LiBa6Sc (P-6m2)

This crystal was built from NaBa6Sc (P-6m2; itself made from Ba3Sr by substitution) by replacing Na by Li.

How was it computed?
VASP relaxed the cell in PBE, with PBE PAW potentials (Li_sv, Sc_sv, Ba_sv), a 520 eV cutoff, Gaussian smearing of 0.1 eV. A copy was also relaxed with the machine-learned potential PET-MAD-S 1.6.

Computing times, on virtual CPUs of a shared server
Method | k-points | One run
PBE (VASP) | 5×5×6 | 2.9 min on 4 CPUs
PET-MAD-S 1.6 | n/a | under 1 s on 1 CPU
One run is the wall time to compute the 8-atom cell from scratch, at fixed geometry with those k-points, plus any analysis of its bands, orbitals and charges, which differs between methods.

The density of states is a broadened average over interpolated bands, and can be 20% or more from the value at the Fermi level itself.

What does the calculation predict?
Property | Method and value
Formation energy (eV/atom) | PBE gives 0.198, PET-MAD-S 1.6 gives 0.211
Volume per atom (Å³) | PBE gives 51.14, PET-MAD-S 1.6 gives 50.39
Density of states at E_F (states/eV per atom) | PBE gives 2.00

It has no band gap in PBE, and the states at the Fermi level are mainly Ba d and Sc d.

What is known of its stability?
At 0 K, PET-MAD-S 1.6 finds a vibration that is very soft or unstable. In PBE it is unstable against its elements.

Where are the atoms?
The crystal is hexagonal (P-6m2). Its primitive cell in extended XYZ format, in Å:
8
Lattice="8.3614 0 0 -4.1807 7.2412 0 0 0 6.7576" pbc="T T T"
Li 0 4.827 3.379
Sc 4.181 2.414 0
Ba 2.164 1.249 3.379
Ba 6.198 1.249 3.379
Ba 4.181 4.743 3.379
Ba 2.043 6.007 0
Ba -2.043 6.007 0
Ba 0 2.468 0